Cs2Rb2Na4Se3S (I4mm)

This crystal was built from CsRbNa2S2 (P4mm) by replacing 75% of the S by Se in an ordered pattern.

Method
The geometry is from HSE06 (VASP, 450 eV cutoff) under symmetry constraints. Values from r2SCAN (VASP) and the machine-learned potential MACE-MPA-0 follow a separate relaxation.

Computing times, on virtual CPUs of a shared AMD EPYC server
Method | k-points | One run
HSE06 (VASP) | 3×3×3 | 6.2 min on 16 CPUs
r2SCAN (VASP) | 4×4×4 | 4.7 min on 2 CPUs
HLE17 (VASP) | 4×4×4 | 11 min on 1 CPU
MACE-MPA-0 | n/a | under 1 s on 1 CPU
One run is the wall time to compute the 12-atom cell from scratch, at fixed geometry with those k-points, plus any analysis of its bands, orbitals and charges, which differs between methods. Semilocal runs correct the energies, forces and stresses of HSE06 (VASP) for a coarse k-mesh, and a single run's time leaves them out.

The formation energy's elemental references include the S8 molecule. The HSE06 k-mesh is coarse, which can put its gap about 0.05 eV off.

Structure
The crystal is tetragonal (I4mm). Its primitive cell in fractional coordinates:
a, b, c = 6.935, 6.935, 9.338 Å; α, β, γ = 111.8°, 111.8°, 90°
Na 0.0743 0.0743 0.6411
Na 0.5667 0.5667 0.6411
Na 0.5667 0.0743 0.6411
Na 0.0743 0.5667 0.6411
S 0.2248 0.2248 0.4496
Se 0.72 0.72 0.44
Se 0.4225 0.9225 0.8451
Se 0.9225 0.4225 0.8451
Rb 0.1513 0.6513 0.3027
Rb 0.6513 0.1513 0.3027
Cs 0.0012 0.0012 0.0025
Cs 0.4967 0.4967 0.9934

Properties
Property | HSE06 | r2SCAN | MACE-MPA-0
Band gap (eV) | 2.97 | 2.65 | n/a
Formation energy (eV/atom) | −1.183 | −1.303 | −1.091
Volume per atom (Å³) | 31.85 | 31.61 | 32.39
Bulk modulus (GPa) | n/a | n/a | 21
Harmonic-mean electron mass (m_e) | n/a | 0.277 | n/a

In HSE06 the gap is indirect.

Stability
At 0 K, MACE-MPA-0 finds no imaginary vibration in a supercell of 48 atoms. Its HSE06 energy of mixing from CsRbNa2S2 and CsRbNa2Se2 in the P4mm structure is +4 meV/atom.